Tetragonal MgAu5Ag2 from first principles

The starting structure is a calculated one from the Alexandria database (agm005843114).

r2SCAN: meta-GGA DFT (VASP), gave the structure
PBEsol: plane-wave DFT (VASP), relaxed for itself
PET-OMAD-S: machine-learned potential, relaxed for itself

Computing times, on virtual CPUs of a shared AMD EPYC server
Method | k-points | One run
r2SCAN (VASP) | 9×9×9 | not given
r2SCAN (GPAW) | 9×9×9 | 12 min on 8 CPUs
PBEsol (VASP) | 9×9×9 | not given
MS-B86bl (VASP) | 9×9×9 | not given
LAK (VASP) | 9×9×9 | not given
PET-OMAD-S | n/a | under 1 s on 1 CPU
One run is the wall time to compute the 8-atom cell from scratch, at fixed geometry with those k-points, plus any analysis of its bands, orbitals and charges, which differs between methods.

The density of states is a broadened average over interpolated bands, and can be 20% or more from the value at the Fermi level itself. The k-mesh alone can make changes of about 3% in the density of states, so its trend here is hardly resolved.

The crystal is tetragonal (I4/mmm). Its primitive cell in extended XYZ format, in Å:
8
Lattice="0 -4.074 0 0 0 -4.074 8.3488 -2.037 2.037" pbc="T T T"
Mg 0 0 0
Ag 4.143 -2.037 -2.037
Ag 4.205 -4.074 0
Au 0 -2.037 -2.037
Au 6.29 -4.074 -2.037
Au 2.059 -2.037 0
Au 6.29 -2.037 0
Au 2.059 -4.074 -2.037

Property | Method and value
Formation energy (eV/atom) | r2SCAN gives −0.247, PBEsol gives −0.243, PET-OMAD-S gives −0.233
Volume per atom (Å³) | r2SCAN gives 17.32, PBEsol gives 16.80, PET-OMAD-S gives 16.79
Bulk modulus (GPa) | PBEsol gives 142, PET-OMAD-S gives 129
Density of states at E_F (states/eV per atom) | r2SCAN gives 0.28, PBEsol gives 0.29
Highest phonon at Γ (cm⁻¹) | PBEsol gives 231, PET-OMAD-S gives 228

It has no band gap in r2SCAN. The force field EAM disagrees on the highest TO phonon at Γ, giving 316 cm⁻¹.

At 0 K, PBEsol finds no imaginary vibration at the zone centre.